Monoclinic InGa3Al8As12 from first principles

InGa3Al8As12 was modelled from InAl2As3 (Cc) by rearranging the Al and In atoms into a pattern of space group Imm2, then replacing 75% of the In by Ga in an ordered pattern.

r2SCAN: meta-GGA DFT (VASP), gave the structure
HSE06: hybrid DFT (VASP), at the r2SCAN geometry
PBEsol: plane-wave DFT (GPAW), relaxed for itself

Computing times, on virtual CPUs of a shared Intel Xeon server
Method | k-points | One run
r2SCAN (VASP) | 3×2×2 | not given
r2SCAN (GPAW) | 3×2×2 | 8.5 min on 2 CPUs
PBEsol (GPAW) | 3×2×2 | 3.5 min on 2 CPUs
r2SCAN-L (VASP) | 3×2×2 | not given
SCAN (GPAW) | 3×2×2 | 7.2 min on 2 CPUs
DD-r2SCANH (VASP) | 2×1×1 | not given
HSE06 (VASP) | 3×2×2 | not given
One run is the wall time to compute the 24-atom cell from scratch, at fixed geometry with those k-points, plus any analysis of its bands, orbitals and charges, which differs between methods. One run of DD-r2SCANH (VASP) leaves out the run for its permittivity. Semilocal runs correct the energies, forces and stresses of HSE06 (VASP) for a coarse k-mesh, and a single run's time leaves them out.

The HSE06 k-mesh is coarse, which can put its gap about 0.05 eV off.

The crystal is monoclinic, Cm (No. 8), with a = 13.392 Å, b = 12.121 Å, c = 6.986 Å, β = 100.1°. Its sites are Al 4b (0.0869, 0.3317, 0), 4b (0.3387, 0.3315, 0.752), 4b (0.0862, 0.1643, 0.501), 4b (0.3342, 0.1676, 0.249); Ga 2a (0.3339, 0, 0.752), 2a (0.8393, 0, 0.249), 2a (0.0861, 0, 0.001); In 2a (0.5866, 0, 0.500); As 4b (0.3990, 0.3328, 0.438), 4b (0.1475, 0.1666, 0.189), 4b (0.4002, 0.1653, 0.940), 4b (0.1530, 0.3236, 0.696), 2a (0.6534, 0, 0.171), 2a (0.8996, 0, 0.936), 2a (0.1474, 0, 0.690), 2a (0.3885, 0, 0.435).

Property | Method and value
Band gap (eV) | r2SCAN gives 1.77, HSE06 gives 2.09, PBEsol gives 1.27
Formation energy (eV/atom) | r2SCAN gives −0.562, PBEsol gives −0.376
Volume per atom (Å³) | r2SCAN gives 23.26, PBEsol gives 23.35
Harmonic-mean electron mass (m_e) | PBEsol gives 0.083

In r2SCAN the gap is indirect; the valence edge is mainly As p.

At 0 K, the machine-learned potential PET-OMAD-S finds no imaginary vibration in a supercell of 48 atoms.